Computed properties of CdSnO3 (P21/m)

The starting structure is a calculated one from the Alexandria database (agm005291342).

Method
The geometry is from r2SCAN (our DFT code, 500 eV cutoff) under symmetry constraints. Single-point runs followed with the hybrid HSE06 (our DFT code). Values from PBEsol (our DFT code) and the machine-learned potential MACE-MPA-0 follow a separate relaxation.

Computing times, on virtual CPUs of a shared AMD EPYC server
Method | k-points | One run
r2SCAN (our DFT code) | 4×7×3 | 50 s on 1 CPU
PBEsol (our DFT code) | 4×7×3 | 36 s on 1 CPU
r2SCAN+D3(BJ) (our DFT code) | 4×7×3 | 21 s on 1 CPU
r2SCAN-L (VASP) | 4×7×3 | not given
HSE06 (our DFT code) | 3×4×2 | 43 s on 1 CPU
HSE12 (our DFT code) | 3×4×2 | 42 s on 1 CPU
MACE-MPA-0 | n/a | under 1 s on 1 CPU
One run is the wall time to compute the 10-atom cell from scratch, at fixed geometry with those k-points, plus any analysis of its bands, orbitals and charges, which differs between methods.

Properties
Property | r2SCAN | HSE06 | PBEsol | MACE-MPA-0
Band gap (eV) | 1.40 | 2.44 | 0.83 | n/a
Formation energy (eV/atom) | −1.544 | n/a | −1.413 | −1.517
Volume per atom (Å³) | 14.99 | n/a | 15.00 | 15.63
Mean static permittivity | 9.4 | n/a | n/a | n/a
Bulk modulus (GPa) | n/a | n/a | 109 | 96
Harmonic-mean electron mass (m_e) | 0.231 | n/a | 0.193 | n/a

In r2SCAN the gap is direct; the valence edge is mainly O p; the conduction edge is mainly Cd s, Sn s and O s.

Experiment
A sample of this composition has been made, with a cell that fits Pnma (quoted by Lebedev, 2009).

Stability
At 0 K, r2SCAN finds no imaginary vibration at the zone centre.

Structure
The crystal is monoclinic, P21/m (No. 11), with a = 5.833 Å, b = 3.253 Å, c = 8.340 Å, β = 108.7°. Its sites are O 2e (0.816, 1/4, 0.376), 2e (0.346, 3/4, 0.239), 2e (0.314, 1/4, 0.918); Cd 2e (0.052, 3/4, 0.337); Sn 2e (0.517, 1/4, 0.174). Cd has 5 O at 2.13 to 2.48 Å; Sn has 6 O at 2.00 to 2.17 Å.